Relaxed structures: C6H8Cl2N2Ni

Hydrostatic pressure was applied to C6H8Cl2N2Ni. The atoms and the lattice relaxed at each pressure.

C6H8Cl2N2Ni (P2/c), at 1.5 GPa, relaxed in r2SCAN+rVV10:
{"group": "P2/c", "cell": {"a": 6.574, "b": 10.026, "c": 6.453, "beta": 116.93}, "sites": [["C", "4g", 0.2649, 0.105, 0.1815], ["C", "4g", 0.3833, 0.0142, 0.715], ["C", "4g", 0.3848, 0.2234, 0.2187], ["Cl", "4g", 0.2376, 0.3606, 0.6834], ["H", "4g", 0.0831, 0.1064, 0.1294], ["H", "4g", 0.1422, 0.3672, 0.0488], ["H", "4g", 0.2376, 0.3638, 0.3339], ["H", "4g", 0.2958, 0.1087, 0.6911], ["N", "4g", 0.2858, 0.3537, 0.2035], ["Ni", "2f", 0.5, 0.4901, 0.25]]}

C6H8Cl2N2Ni (P2/c), at 1.5 GPa, relaxed in rVV10:
{"group": "P2/c", "cell": {"a": 6.531, "b": 10.066, "c": 6.503, "beta": 115.65}, "sites": [["C", "4g", 0.2633, 0.1047, 0.18], ["C", "4g", 0.3825, 0.0148, 0.7141], ["C", "4g", 0.3839, 0.2234, 0.2178], ["Cl", "4g", 0.2342, 0.3567, 0.6805], ["H", "4g", 0.0804, 0.106, 0.1267], ["H", "4g", 0.1396, 0.3671, 0.0503], ["H", "4g", 0.2329, 0.364, 0.3335], ["H", "4g", 0.2941, 0.1093, 0.6891], ["N", "4g", 0.2827, 0.354, 0.2028], ["Ni", "2f", 0.5, 0.4924, 0.25]]}

C6H8Cl2N2Ni (P2/c), at 3 GPa, relaxed in r2SCAN+rVV10:
{"group": "P2/c", "cell": {"a": 6.448, "b": 9.932, "c": 6.333, "beta": 116.97}, "sites": [["C", "4g", 0.2604, 0.0994, 0.1805], ["C", "4g", 0.3811, 0.0208, 0.7139], ["C", "4g", 0.3828, 0.2187, 0.2193], ["Cl", "4g", 0.2365, 0.3622, 0.6916], ["H", "4g", 0.0753, 0.1009, 0.128], ["H", "4g", 0.1345, 0.3644, 0.0529], ["H", "4g", 0.2393, 0.3597, 0.3445], ["H", "4g", 0.2919, 0.1161, 0.6895], ["N", "4g", 0.2834, 0.3499, 0.2081], ["Ni", "2f", 0.5, 0.4871, 0.25]]}

C6H8Cl2N2Ni (P2/c), at 3 GPa, relaxed in rVV10:
{"group": "P2/c", "cell": {"a": 6.42, "b": 9.977, "c": 6.381, "beta": 115.81}, "sites": [["C", "4g", 0.2592, 0.0995, 0.1794], ["C", "4g", 0.3805, 0.0209, 0.7134], ["C", "4g", 0.382, 0.219, 0.2184], ["Cl", "4g", 0.2334, 0.3582, 0.6884], ["H", "4g", 0.0732, 0.1008, 0.1259], ["H", "4g", 0.1323, 0.3644, 0.0536], ["H", "4g", 0.2346, 0.36, 0.3435], ["H", "4g", 0.2906, 0.1162, 0.6881], ["N", "4g", 0.2805, 0.3505, 0.207], ["Ni", "2f", 0.5, 0.4895, 0.25]]}

C6H8Cl2N2Ni (P2/c), at 4.5 GPa, relaxed in r2SCAN+rVV10:
{"group": "P2/c", "cell": {"a": 6.358, "b": 9.866, "c": 6.244, "beta": 117.39}, "sites": [["C", "4g", 0.2568, 0.0941, 0.1802], ["C", "4g", 0.3792, 0.0269, 0.7131], ["C", "4g", 0.3813, 0.214, 0.2202], ["Cl", "4g", 0.2366, 0.3649, 0.7002], ["H", "4g", 0.0691, 0.0956, 0.1278], ["H", "4g", 0.1265, 0.3611, 0.0593], ["H", "4g", 0.2448, 0.3549, 0.3573], ["H", "4g", 0.2886, 0.1227, 0.6882], ["N", "4g", 0.2821, 0.3457, 0.2139], ["Ni", "2f", 0.5, 0.4834, 0.25]]}

C6H8Cl2N2Ni (P2/c), at 4.5 GPa, relaxed in rVV10:
{"group": "P2/c", "cell": {"a": 6.335, "b": 9.911, "c": 6.286, "beta": 115.99}, "sites": [["C", "4g", 0.256, 0.0952, 0.1787], ["C", "4g", 0.3789, 0.0259, 0.7125], ["C", "4g", 0.3806, 0.2153, 0.2189], ["Cl", "4g", 0.2332, 0.36, 0.6952], ["H", "4g", 0.0676, 0.0967, 0.1248], ["H", "4g", 0.1264, 0.3621, 0.0569], ["H", "4g", 0.2366, 0.3565, 0.3521], ["H", "4g", 0.2878, 0.1217, 0.6868], ["N", "4g", 0.2789, 0.3473, 0.2108], ["Ni", "2f", 0.5, 0.4868, 0.25]]}

C6H8Cl2N2Ni (P2/c), at 6 GPa, relaxed in r2SCAN+rVV10:
{"group": "P2/c", "cell": {"a": 6.291, "b": 9.81, "c": 6.174, "beta": 117.92}, "sites": [["C", "4g", 0.2542, 0.0886, 0.1809], ["C", "4g", 0.3777, 0.033, 0.7129], ["C", "4g", 0.3801, 0.209, 0.2214], ["Cl", "4g", 0.237, 0.3685, 0.7077], ["H", "4g", 0.0646, 0.0903, 0.1296], ["H", "4g", 0.1202, 0.3572, 0.0655], ["H", "4g", 0.2505, 0.3499, 0.3687], ["H", "4g", 0.2859, 0.1292, 0.6881], ["N", "4g", 0.2814, 0.341, 0.2195], ["Ni", "2f", 0.5, 0.4792, 0.25]]}

C6H8Cl2N2Ni (P2/c), at 6 GPa, relaxed in rVV10:
{"group": "P2/c", "cell": {"a": 6.282, "b": 9.861, "c": 6.215, "beta": 116.88}, "sites": [["C", "4g", 0.2535, 0.0887, 0.1801], ["C", "4g", 0.3774, 0.033, 0.7125], ["C", "4g", 0.3795, 0.2092, 0.2206], ["Cl", "4g", 0.2341, 0.365, 0.7042], ["H", "4g", 0.0633, 0.0903, 0.1278], ["H", "4g", 0.1192, 0.3571, 0.0643], ["H", "4g", 0.2445, 0.3503, 0.3657], ["H", "4g", 0.2851, 0.1292, 0.6871], ["N", "4g", 0.2786, 0.3414, 0.2177], ["Ni", "2f", 0.5, 0.4812, 0.25]]}
